Trigonal KAg3H2N2 from first principles

KAg3H2N2 was built from Li2HN (R3m) by replacing Li by K, then replacing 75% of the K by Ag in an ordered pattern.

PBE: plane-wave DFT, gave the structure

Computing times, on virtual CPUs of a shared Intel Xeon (Granite Rapids) server
Method | k-points | One run
PBE | 10×10×10 | 2 min on 1 CPU
r2SCAN | 10×10×10 | 3.2 min on 1 CPU
One run is the wall time to compute the 8-atom cell from scratch, at fixed geometry with those k-points, plus any analysis of its bands, orbitals and charges, which differs between methods.

A machine-learned potential finds that this structure, once disturbed, distorts and gains at least 395 meV per atom. The density of states is a broadened average over interpolated bands, and can be 20% or more from the value at the Fermi level itself. The orbitals' densities at the program's own Fermi level add up to more than the PBE density of states. Two such values in three are over 10% too low, and some by half.

The crystal is trigonal, R3m (No. 160, hexagonal axes), with a = 4.483 Å, c = 21.235 Å. Its sites are H 3a (0, 0, 0.4686), 3a (0, 0, 0.9609); K 3a (0, 0, 0.3631); Ag 3a (0, 0, 0.8493), 3a (0, 0, 0.1191), 3a (0, 0, 0.6193); N 3a (0, 0, 0.0100), 3a (0, 0, 0.5167).

Formation energy (eV/atom): PBE gives 0.625
Volume per atom (Å³): PBE gives 15.40
Density of states within 0.4 eV of E_F (states/eV per atom): PBE gives 0.25

It has no band gap in PBE, and the states at the Fermi level are mainly N p. The machine-learned potential SevenNet-0 has no result, as its cell changes shape by over a third as it relaxes.

In PBE it is unstable against its elements.